Relaxed structures: LaPdZn

In LaPdZn, one Zn atom in 8 was replaced by Li, Ga or Hg. All runs used one cell of 24 atoms, in which the atoms and the lattice relaxed.

LaPdZn (Pnma), relaxed in r2SCAN:
{"group": "Pnma", "cell": {"a": 7.153, "b": 4.488, "c": 8.031}, "sites": [["La", "4c", 0.0329, 0.25, 0.1943], ["Pd", "4c", 0.2257, 0.75, 0.396], ["Zn", "4c", 0.1539, 0.25, 0.5711]]}

LaPdZn (Pnma), relaxed in PBEsol:
{"group": "Pnma", "cell": {"a": 7.03, "b": 4.433, "c": 7.972}, "sites": [["La", "4c", 0.0311, 0.25, 0.1934], ["Pd", "4c", 0.2275, 0.75, 0.3943], ["Zn", "4c", 0.1535, 0.25, 0.5705]]}

LaPdZn (Pnma), relaxed in HSE06:
{"group": "Pnma", "cell": {"a": 7.296, "b": 4.341, "c": 8.296}, "sites": [["La", "4c", 0.0468, 0.75, 0.1928], ["Pd", "4c", 0.24, 0.25, 0.3889], ["Zn", "4c", 0.1383, 0.75, 0.5669]]}

Li substituting for Zn in LaPdZn (Pnma), 1 in 8, relaxed in r2SCAN:
24
Lattice="-7.2294 4.3728 0.0138 7.2294 4.3728 -0.0138 0.0156 -4.3728 -8.2079" pbc="T T T"
Li -2.693 1.093 -7.719
Zn 4.679 1.093 -7.63
Pd -5.342 1.093 -7.276
Pd 1.934 1.093 -7.329
La -0.26 -1.094 -6.606
La -0.26 3.281 -6.606
La -3.894 3.285 -5.675
La 3.336 3.275 -5.689
Pd -1.655 1.093 -4.955
Pd 5.566 1.093 -4.998
Zn 1.078 1.093 -4.666
Zn 1.071 5.466 -4.655
Zn -1.042 -1.094 -3.548
Zn -1.042 3.281 -3.548
Pd -5.537 3.285 -3.206
Pd 1.693 3.274 -3.22
La 3.918 1.093 -2.563
La -3.349 1.093 -2.487
La 0.338 1.093 -1.582
La 0.288 5.466 -1.61
Pd -1.907 3.235 -0.911
Pd 5.322 3.324 -0.925
Zn 2.587 3.26 -0.553
Zn -4.643 3.299 -0.539

Li substituting for Zn in LaPdZn (Pnma), 1 in 8, relaxed in PBEsol:
24
Lattice="-7.0786 4.3544 0.0132 7.0786 4.3544 -0.0132 0.0147 -4.3544 -8.0989" pbc="T T T"
Li -2.616 1.089 -7.609
Zn 4.588 1.089 -7.531
Pd -5.227 1.089 -7.171
Pd 1.896 1.089 -7.224
La -0.229 -1.091 -6.532
La -0.229 3.269 -6.532
La -3.791 3.27 -5.587
La 3.288 3.262 -5.601
Pd -1.626 1.089 -4.907
Pd 5.448 1.089 -4.943
Zn 1.059 1.089 -4.604
Zn 1.052 5.443 -4.59
Zn -1.027 -1.09 -3.504
Zn -1.027 3.267 -3.504
Pd 1.658 3.26 -3.163
Pd -5.421 3.272 -3.15
La -3.3 1.089 -2.467
La 3.808 1.089 -2.537
La 0.258 5.443 -1.577
La 0.301 1.089 -1.55
Pd -1.867 3.227 -0.907
Pd 5.211 3.304 -0.92
Zn 2.524 3.247 -0.546
Zn -4.554 3.285 -0.533

Li substituting for Zn in LaPdZn (Pnma), 1 in 8, relaxed in HSE06:
24
Lattice="-7.3822 4.2479 0.0039 7.3822 4.2479 -0.0039 0.0042 -4.2479 -8.4256" pbc="T T T"
Li -2.803 1.062 -7.938
Zn 4.663 1.062 -7.859
Pd 1.862 1.062 -7.469
Pd -5.518 1.062 -7.449
La -0.374 -1.07 -6.789
La -0.374 3.194 -6.789
La -4.074 3.195 -5.827
La 3.308 3.176 -5.831
Pd 5.587 1.062 -5.16
Pd -1.78 1.062 -5.125
Zn 0.989 1.062 -4.767
Zn 0.997 5.31 -4.77
Zn -0.977 -1.06 -3.659
Zn -0.977 3.184 -3.659
Pd -5.573 3.19 -3.263
Pd 1.809 3.182 -3.267
La -3.324 1.062 -2.582
La 4.089 1.062 -2.607
La 0.381 5.31 -1.651
La 0.428 1.062 -1.61
Pd -1.867 3.136 -0.971
Pd 5.515 3.236 -0.975
Zn -4.66 3.185 -0.543
Zn 2.723 3.186 -0.547

Ga substituting for Zn in LaPdZn (Pnma), 1 in 8, relaxed in r2SCAN:
24
Lattice="-7.1473 4.5196 -0.0014 7.1473 4.5196 0.0014 -0.0016 -4.5196 -7.9874" pbc="T T T"
Ga -2.461 1.13 -7.417
Zn 4.692 1.13 -7.42
Pd -5.144 1.13 -7.171
Pd 1.98 1.13 -7.17
La -0.23 -1.131 -6.433
La -0.23 3.39 -6.433
La -3.806 3.398 -5.547
La 3.341 3.382 -5.545
Pd -1.618 1.13 -4.846
Pd 5.55 1.13 -4.805
Zn 1.094 1.13 -4.559
Zn 1.117 5.649 -4.57
Zn -1.115 -1.116 -3.414
Zn -1.115 3.376 -3.414
Pd -5.543 3.391 -3.167
Pd 1.604 3.388 -3.165
La 3.802 1.13 -2.452
La -3.333 1.13 -2.441
La 0.204 1.13 -1.554
La 0.232 5.649 -1.556
Pd -1.975 3.406 -0.806
Pd 5.172 3.373 -0.804
Zn -4.692 3.387 -0.58
Zn 2.455 3.393 -0.579

Ga substituting for Zn in LaPdZn (Pnma), 1 in 8, relaxed in PBEsol:
24
Lattice="-7.0204 4.4598 0.0005 7.0204 4.4598 -0.0005 0.0006 -4.4598 -7.9401" pbc="T T T"
Ga -2.428 1.115 -7.381
Zn 4.599 1.115 -7.385
Pd -5.071 1.115 -7.111
Pd 1.924 1.115 -7.107
La -0.213 -1.117 -6.404
La -0.213 3.347 -6.404
La 3.292 3.334 -5.502
La -3.729 3.356 -5.501
Pd -1.606 1.115 -4.832
Pd 5.437 1.115 -4.796
Zn 1.065 1.115 -4.526
Zn 1.092 5.575 -4.536
Zn -1.085 -1.102 -3.402
Zn -1.085 3.332 -3.402
Pd -5.428 3.347 -3.131
Pd 1.593 3.343 -3.132
La -3.284 1.115 -2.436
La 3.725 1.115 -2.449
La 0.198 1.115 -1.533
La 0.222 5.575 -1.54
Pd 5.099 3.327 -0.818
Pd -1.922 3.363 -0.818
Zn -4.597 3.34 -0.567
Zn 2.424 3.349 -0.567

Ga substituting for Zn in LaPdZn (Pnma), 1 in 8, relaxed in HSE06:
24
Lattice="-7.1544 4.5137 -0.0001 7.1544 4.5137 0.0001 -0.0001 -4.5137 -8.0923" pbc="T T T"
Ga -2.517 1.128 -7.536
Zn 4.65 1.128 -7.537
Pd -5.193 1.128 -7.241
Pd 1.936 1.128 -7.238
La -0.272 -1.121 -6.539
La -0.272 3.378 -6.539
La -3.845 3.39 -5.603
La 3.309 3.38 -5.603
Pd -1.673 1.128 -4.945
Pd 5.515 1.128 -4.893
Zn 1.046 1.128 -4.598
Zn 1.071 5.642 -4.615
Zn -1.065 -1.109 -3.475
Zn -1.065 3.366 -3.475
Pd -5.5 3.387 -3.179
Pd 1.654 3.383 -3.179
La -3.299 1.128 -2.488
La 3.844 1.128 -2.501
La 0.243 1.128 -1.551
La 0.269 5.642 -1.558
Pd -1.931 3.41 -0.839
Pd 5.223 3.361 -0.839
Zn -4.642 3.381 -0.568
Zn 2.512 3.389 -0.568

Hg substituting for Zn in LaPdZn (Pnma), 1 in 8, relaxed in r2SCAN:
24
Lattice="-7.1822 4.4894 0.0183 7.1822 4.4894 -0.0183 0.0206 -4.4894 -8.1108" pbc="T T T"
Hg -2.41 1.122 -7.507
Zn 4.691 1.122 -7.548
Pd 1.983 1.122 -7.266
Pd -5.293 1.122 -7.227
La -0.218 -1.149 -6.527
La -0.218 3.393 -6.527
La -3.842 3.373 -5.607
La 3.34 3.361 -5.625
Pd 5.537 1.122 -4.934
Pd -1.55 1.122 -4.758
Zn 1.144 1.122 -4.641
Zn 1.085 5.612 -4.608
Zn -1.085 -1.155 -3.489
Zn -1.085 3.4 -3.489
Pd -5.545 3.371 -3.195
Pd 1.637 3.363 -3.213
La -3.36 1.122 -2.476
La 3.84 1.122 -2.506
La 0.239 1.122 -1.612
La 0.258 5.612 -1.566
Pd -1.936 3.27 -0.923
Pd 5.246 3.464 -0.942
Zn -4.696 3.368 -0.563
Zn 2.486 3.366 -0.581

Hg substituting for Zn in LaPdZn (Pnma), 1 in 8, relaxed in PBEsol:
24
Lattice="-7.0539 4.4329 0.0218 7.0539 4.4329 -0.0218 0.0244 -4.4329 -8.0554" pbc="T T T"
Hg -2.391 1.108 -7.47
Zn 4.601 1.108 -7.509
Pd -5.215 1.108 -7.153
Pd 1.937 1.108 -7.196
La -0.208 -1.125 -6.496
La -0.208 3.342 -6.496
La -3.761 3.328 -5.551
La 3.293 3.321 -5.573
Pd 5.428 1.108 -4.926
Pd -1.55 1.108 -4.755
Zn 1.111 1.108 -4.6
Zn 1.052 5.541 -4.57
Zn -1.047 -1.139 -3.474
Zn -1.047 3.355 -3.474
Pd 1.628 3.322 -3.169
Pd -5.426 3.328 -3.147
La -3.306 1.108 -2.471
La 3.77 1.108 -2.508
La 0.231 1.108 -1.587
La 0.247 5.541 -1.542
Pd 5.168 3.413 -0.955
Pd -1.886 3.236 -0.933
Zn 2.463 3.322 -0.567
Zn -4.591 3.328 -0.546

Hg substituting for Zn in LaPdZn (Pnma), 1 in 8, relaxed in HSE06 (doubtful: it relaxed to a cell whose proportions differ from the given one's by over 8%):
24
Lattice="-7.42 4.2578 0.0155 7.42 4.2578 -0.0155 0.0173 -4.2578 -8.4398" pbc="T T T"
Hg -2.677 1.064 -7.866
Zn 4.68 1.064 -7.899
Pd 1.905 1.064 -7.477
Pd -5.591 1.064 -7.433
La -0.382 -1.088 -6.803
La -0.382 3.217 -6.803
La -4.118 3.196 -5.824
La 3.302 3.19 -5.84
Pd 5.59 1.064 -5.207
Pd -1.761 1.064 -5.078
Zn 1.007 1.064 -4.785
Zn 0.969 5.322 -4.747
Zn -0.96 -1.085 -3.667
Zn -0.96 3.213 -3.667
Pd 1.831 3.191 -3.253
Pd -5.589 3.196 -3.237
La -3.321 1.064 -2.603
La 4.124 1.064 -2.619
La 0.402 1.064 -1.664
La 0.392 5.322 -1.602
Pd 5.573 3.288 -1.054
Pd -1.847 3.099 -1.038
Zn 2.72 3.203 -0.563
Zn -4.7 3.184 -0.548
